Relaxed structures: TiMoReS6

Hydrostatic pressure was applied to TiMoReS6. The atoms and the lattice relaxed at each pressure.

TiMoReS6 (P3m1), at 1 GPa, spin-polarized, relaxed in r2SCAN+rVV10:
{"group": "P3m1", "cell": {"a": 3.238, "c": 17.622}, "sites": [["Mo", "1a", 0, 0, 0.6674], ["Re", "1c", "2/3", "1/3", 0.0034], ["S", "1a", 0, 0, 0.2434], ["S", "1a", 0, 0, 0.4151], ["S", "1b", "1/3", "2/3", 0.0877], ["S", "1b", "1/3", "2/3", 0.9198], ["S", "1c", "2/3", "1/3", 0.5802], ["S", "1c", "2/3", "1/3", 0.7541], ["Ti", "1b", "1/3", "2/3", 0.33]]}

TiMoReS6 (P3m1), at 1 GPa, spin-polarized, relaxed in rVV10:
{"group": "P3m1", "cell": {"a": 3.282, "c": 17.607}, "sites": [["Mo", "1a", 0, 0, 0.6673], ["Re", "1c", "2/3", "1/3", 0.0034], ["S", "1a", 0, 0, 0.2425], ["S", "1a", 0, 0, 0.4159], ["S", "1b", "1/3", "2/3", 0.0891], ["S", "1b", "1/3", "2/3", 0.9187], ["S", "1c", "2/3", "1/3", 0.5788], ["S", "1c", "2/3", "1/3", 0.7551], ["Ti", "1b", "1/3", "2/3", 0.3302]]}

TiMoReS6 (P3m1), at 2 GPa, spin-polarized, relaxed in r2SCAN+rVV10:
{"group": "P3m1", "cell": {"a": 3.229, "c": 17.409}, "sites": [["Mo", "1a", 0, 0, 0.6674], ["Re", "1c", "2/3", "1/3", 0.0032], ["S", "1a", 0, 0, 0.2425], ["S", "1a", 0, 0, 0.4163], ["S", "1b", "1/3", "2/3", 0.0887], ["S", "1b", "1/3", "2/3", 0.9185], ["S", "1c", "2/3", "1/3", 0.5791], ["S", "1c", "2/3", "1/3", 0.7552], ["Ti", "1b", "1/3", "2/3", 0.3302]]}

TiMoReS6 (P3m1), at 2 GPa, spin-polarized, relaxed in rVV10:
{"group": "P3m1", "cell": {"a": 3.271, "c": 17.426}, "sites": [["Mo", "1a", 0, 0, 0.6674], ["Re", "1c", "2/3", "1/3", 0.0033], ["S", "1a", 0, 0, 0.2417], ["S", "1a", 0, 0, 0.4168], ["S", "1b", "1/3", "2/3", 0.0901], ["S", "1b", "1/3", "2/3", 0.9174], ["S", "1c", "2/3", "1/3", 0.578], ["S", "1c", "2/3", "1/3", 0.7562], ["Ti", "1b", "1/3", "2/3", 0.3303]]}

TiMoReS6 (P3m1), at 4 GPa, spin-polarized, relaxed in r2SCAN+rVV10:
{"group": "P3m1", "cell": {"a": 3.212, "c": 17.081}, "sites": [["Mo", "1a", 0, 0, 0.6674], ["Re", "1c", "2/3", "1/3", 0.003], ["S", "1a", 0, 0, 0.2411], ["S", "1a", 0, 0, 0.418], ["S", "1b", "1/3", "2/3", 0.0904], ["S", "1b", "1/3", "2/3", 0.9165], ["S", "1c", "2/3", "1/3", 0.5773], ["S", "1c", "2/3", "1/3", 0.7568], ["Ti", "1b", "1/3", "2/3", 0.3305]]}

TiMoReS6 (P3m1), at 4 GPa, spin-polarized, relaxed in rVV10:
{"group": "P3m1", "cell": {"a": 3.252, "c": 17.13}, "sites": [["Mo", "1a", 0, 0, 0.6672], ["Re", "1c", "2/3", "1/3", 0.0031], ["S", "1a", 0, 0, 0.2406], ["S", "1a", 0, 0, 0.4185], ["S", "1b", "1/3", "2/3", 0.0918], ["S", "1b", "1/3", "2/3", 0.9156], ["S", "1c", "2/3", "1/3", 0.5761], ["S", "1c", "2/3", "1/3", 0.7574], ["Ti", "1b", "1/3", "2/3", 0.3307]]}
